Monoclinic MnCo2Pd3Ni6 from first principles

This crystal was derived from MnFe2Pd3Ni6 (Pm; itself made from Ni3Fe by substitution) by replacing Fe by Co.

The geometry is from PBEsol (420 eV cutoff) under symmetry constraints. Values from the machine-learned potential PET-OMat-S follow a separate relaxation.

Computing times, on virtual CPUs of a shared Intel Xeon (Granite Rapids) server
Method | k-points | One run
PBEsol | 7×9×4 | 1.7 min on 16 CPUs
PET-OMat-S | n/a | under 1 s on 1 CPU
One run is the wall time to compute the 12-atom cell from scratch, at fixed geometry with those k-points, plus any analysis of its bands, orbitals and charges, which differs between methods.

The formation energy's elemental references include antiferromagnetic fcc Mn. Bulk MnCo2Pd3Ni6 was computed with parallel spins. At its relaxed geometry under PBEsol, one antiparallel start ends about 45 meV per magnetic atom higher, and no other order was tried.

data_MnCo2Pd3Ni6
_symmetry_space_group_name_H-M 'Pm'
_symmetry_Int_Tables_number 6
_cell_length_a 5.118
_cell_length_b 3.601
_cell_length_c 8.075
_cell_angle_alpha 90
_cell_angle_beta 108.4
_cell_angle_gamma 90
loop_
_atom_site_label
_atom_site_fract_x
_atom_site_fract_y
_atom_site_fract_z
Mn1 0.0064 0 0.0055
Co1 0.6487 0 0.33
Co2 0.3348 0 0.6594
Ni1 0.3415 0.5 0.1772
Ni2 0.1767 0 0.3421
Ni3 0.0073 0.5 0.4968
Ni4 0.4861 0.5 0.4941
Ni5 0.6592 0.5 0.8288
Ni6 0.5051 0 0.0015
Pd1 0.8335 0.5 0.1707
Pd2 0.8221 0 0.6567
Pd3 0.1787 0.5 0.8371

Property | Method and value
Formation energy (eV/atom) | PBEsol gives 0.020, PET-OMat-S gives −0.008
Spin moment per atom (μB) | PBEsol gives 1.01
Volume per atom (Å³) | PBEsol gives 11.77, PET-OMat-S gives 12.27
Bulk modulus (GPa) | PET-OMat-S gives 169

It has no band gap in PBEsol, and the states at the Fermi level are mainly Ni d and Co d.

At 0 K, PET-OMat-S finds no imaginary vibration in a supercell of 48 atoms.